Relaxed structures: In5P2As2Sb

In In5P2As2Sb, every In atom was replaced by Al or Ga. Each began in the structure of In5P2As2Sb, and the atoms and the lattice relaxed within its symmetry.

Ga5P2As2Sb (Cm), held on the lattice of In5P2As2Sb, relaxed in LDA (VASP):
{"group": "Cm", "cell": {"a": 7.391, "b": 4.266, "c": 17.662, "beta": 98.02}, "sites": [["As", "2a", 0.1966, 0, 0.5898], ["As", "2a", 0.4009, 0, 0.2029], ["Ga", "2a", 0.0461, 0.5, 0.6383], ["Ga", "2a", 0.1463, 0, 0.4391], ["Ga", "2a", 0.2507, 0.5, 0.2522], ["Ga", "2a", 0.3514, 0, 0.054], ["Ga", "2a", 0.4557, 0.5, 0.867], ["P", "2a", 0.0028, 0, 0.0081], ["P", "2a", 0.2982, 0.5, 0.3947], ["Sb", "2a", 0.1014, 0.5, 0.8039]]}
